Relaxed structures: Fe5Al4Si

In Fe5Al4Si, every Al atom was replaced by Zn, Ga or Sn. Each began in the structure of Fe5Al4Si, and the atoms and the lattice relaxed within its symmetry.

Fe5Ga4Si (P4/mmm), held on the lattice of Fe5Al4Si, spin-polarized, relaxed in PBEsol:
{"group": "P4/mmm", "cell": {"a": 2.812, "c": 14.179}, "sites": [["Fe", "1a", 0, 0, 0], ["Fe", "2g", 0, 0, 0.2033], ["Fe", "2g", 0, 0, 0.4084], ["Ga", "2h", 0.5, 0.5, 0.1018], ["Ga", "2h", 0.5, 0.5, 0.3044], ["Si", "1d", 0.5, 0.5, 0.5]]}
